Relaxed structures: Sc2InN3

Films of Sc2InN3 with (100) faces were cut to different thicknesses. Each has the bulk's composition, and bare surfaces. Indices refer to the conventional cell of the ordered crystal (P4/nmm). On the cubic axes of the simpler crystal in which Sc and In aren't told apart, (100) is of the type {110}. The in-plane lattice was held at the bulk's, and all atoms relaxed.

Sc2InN3 (P4/nmm), relaxed in r2SCAN (VASP):
{"group": "P4/nmm", "origin": 2, "cell": {"a": 3.224, "c": 13.721}, "sites": [["In", "2c", 0.25, 0.25, 0.086], ["N", "2c", 0.25, 0.25, 0.2573], ["N", "2c", 0.25, 0.25, 0.582], ["N", "2c", 0.25, 0.25, 0.9137], ["Sc", "2c", 0.25, 0.25, 0.4184], ["Sc", "2c", 0.25, 0.25, 0.7454]]}

The (100) surface of Sc2InN3 (P4/nmm), 4.8 Å film, relaxed in r2SCAN (VASP):
18
Lattice="3.2243 0 0 0 13.7209 0 0 0 16.2037" pbc="T T F"
N 1.612 1.208 6.524
In 1.612 12.565 6.475
Sc 1.612 3.553 6.615
N 1.612 5.642 6.577
Sc 1.612 8.056 6.616
N 1.612 10.081 6.574
In 0 1.132 8.102
N 0 3.548 8.102
Sc 0 5.751 8.102
N 0 7.98 8.102
Sc 0 10.313 8.102
N 0 12.509 8.102
Sc 1.612 3.553 9.589
N 1.612 5.642 9.627
Sc 1.612 8.056 9.588
N 1.612 10.081 9.629
N 1.612 1.208 9.68
In 1.612 12.565 9.729

The (100) surface of Sc2InN3 (P4/nmm), 4.8 Å film, relaxed in PBEsol (Quantum ESPRESSO):
18
Lattice="3.1978 0 0 0 13.6254 0 0 0 16.2037" pbc="T T F"
N 1.599 1.228 6.522
In 1.599 12.468 6.481
Sc 1.599 3.508 6.628
N 1.599 5.62 6.587
Sc 1.599 7.983 6.628
N 1.599 10.004 6.587
In 0 1.132 8.102
N 0 3.539 8.102
Sc 0 5.711 8.102
N 0 7.922 8.102
Sc 0 10.231 8.102
N 0 12.426 8.102
Sc 1.599 3.508 9.575
N 1.599 5.62 9.616
Sc 1.599 7.983 9.575
N 1.599 10.004 9.616
N 1.599 1.228 9.682
In 1.599 12.468 9.723

The (100) surface of Sc2InN3 (P4/nmm), 6.4 Å film, relaxed in r2SCAN (VASP):
24
Lattice="3.2243 0 0 0 13.7209 0 0 0 17.8055" pbc="T T F"
N 1.612 1.136 6.471
In 1.612 12.567 6.543
Sc 1.612 7.982 6.645
N 1.612 10.186 6.595
Sc 1.612 3.487 6.666
N 1.612 5.693 6.66
Sc 0 10.313 7.927
In 0 1.137 7.953
N 0 3.508 7.987
Sc 0 5.723 7.993
N 0 7.991 7.964
N 0 12.524 8.095
N 1.612 1.197 9.711
N 1.612 5.73 9.842
Sc 1.612 7.998 9.813
N 1.612 10.213 9.819
Sc 1.612 3.407 9.878
In 1.612 12.584 9.852
N 0 8.028 11.146
Sc 0 10.234 11.14
N 0 3.535 11.211
Sc 0 5.739 11.16
In 0 1.154 11.263
N 0 12.585 11.335

The (100) surface of Sc2InN3 (P4/nmm), 6.4 Å film, relaxed in PBEsol (Quantum ESPRESSO):
24
Lattice="3.1978 0 0 0 13.6254 0 0 0 17.8055" pbc="T T F"
N 1.599 1.134 6.477
In 1.599 12.469 6.542
N 1.599 10.079 6.614
Sc 1.599 3.487 6.695
N 1.599 5.644 6.689
Sc 1.599 7.926 6.663
Sc 0 10.231 7.937
In 0 1.136 7.965
N 0 3.501 8.008
Sc 0 5.69 8.019
N 0 7.93 7.976
N 0 12.433 8.102
N 1.599 1.193 9.704
N 1.599 5.695 9.83
Sc 1.599 7.935 9.786
N 1.599 10.124 9.798
In 1.599 12.489 9.841
Sc 1.599 3.394 9.868
Sc 0 5.699 11.142
N 0 7.981 11.116
Sc 0 10.138 11.111
N 0 3.546 11.192
In 0 1.157 11.263
N 0 12.491 11.328

The (100) surface of Sc2InN3 (P4/nmm), 8.0 Å film, relaxed in r2SCAN (VASP):
30
Lattice="3.2243 0 0 0 13.7209 0 0 0 19.4073" pbc="T T F"
N 1.612 1.136 6.467
In 1.612 12.545 6.47
Sc 1.612 3.575 6.633
N 1.612 5.672 6.621
Sc 1.612 8.02 6.638
N 1.612 10.136 6.581
In 0 1.133 7.973
N 0 3.523 8.045
N 0 7.992 8.036
Sc 0 10.303 8.02
Sc 0 5.754 8.069
N 0 12.519 8.075
N 1.612 1.204 9.704
Sc 1.612 3.459 9.704
N 1.612 5.725 9.704
Sc 1.612 8.043 9.704
N 1.612 10.168 9.704
In 1.612 12.554 9.704
Sc 0 5.754 11.339
N 0 12.519 11.333
In 0 1.133 11.434
N 0 3.523 11.363
N 0 7.992 11.371
Sc 0 10.303 11.388
Sc 1.612 3.575 12.774
N 1.612 5.672 12.786
Sc 1.612 8.02 12.769
N 1.612 10.136 12.827
N 1.612 1.136 12.94
In 1.612 12.545 12.937

The (100) surface of Sc2InN3 (P4/nmm), 8.0 Å film, relaxed in PBEsol (Quantum ESPRESSO):
30
Lattice="3.1978 0 0 0 13.6254 0 0 0 19.4073" pbc="T T F"
N 1.599 1.16 6.479
In 1.599 12.446 6.477
N 1.599 10.038 6.612
Sc 1.599 3.551 6.665
N 1.599 5.629 6.652
Sc 1.599 7.958 6.668
In 0 1.133 7.987
Sc 0 10.222 8.036
N 0 3.513 8.069
Sc 0 5.718 8.088
N 0 7.933 8.058
N 0 12.432 8.077
N 1.599 1.19 9.704
Sc 1.599 3.457 9.704
N 1.599 5.685 9.704
Sc 1.599 7.985 9.704
N 1.599 10.092 9.704
In 1.599 12.46 9.704
N 0 3.513 11.338
Sc 0 5.718 11.319
N 0 7.933 11.35
N 0 12.432 11.33
In 0 1.133 11.42
Sc 0 10.222 11.371
Sc 1.599 3.551 12.743
Sc 1.599 7.958 12.739
N 1.599 5.629 12.756
N 1.599 10.038 12.795
N 1.599 1.16 12.928
In 1.599 12.446 12.93

The (100) surface of Sc2InN3 (P4/nmm), 9.6 Å film, relaxed in r2SCAN (VASP):
36
Lattice="3.2243 0 0 0 13.7209 0 0 0 21.0091" pbc="T T F"
N 1.612 1.122 6.443
In 1.612 12.548 6.489
Sc 1.612 3.533 6.639
N 1.612 5.687 6.647
Sc 1.612 7.988 6.644
N 1.612 10.167 6.586
In 0 1.135 7.927
N 0 3.509 7.992
Sc 0 5.736 8.032
N 0 7.987 7.99
Sc 0 10.3 7.965
N 0 12.517 8.068
N 1.612 1.182 9.685
In 1.612 12.564 9.732
Sc 1.612 3.442 9.788
N 1.612 5.727 9.777
Sc 1.612 8.002 9.772
N 1.612 10.199 9.766
N 0 3.522 11.243
Sc 0 5.719 11.237
N 0 7.994 11.232
Sc 0 10.278 11.222
In 0 1.157 11.277
N 0 12.539 11.324
N 1.612 1.204 12.941
Sc 1.612 3.421 13.045
N 1.612 5.734 13.019
Sc 1.612 7.985 12.977
N 1.612 10.212 13.017
In 1.612 12.586 13.082
N 0 3.554 14.423
Sc 0 5.733 14.365
N 0 8.034 14.362
Sc 0 10.188 14.37
In 0 1.173 14.52
N 0 12.599 14.567
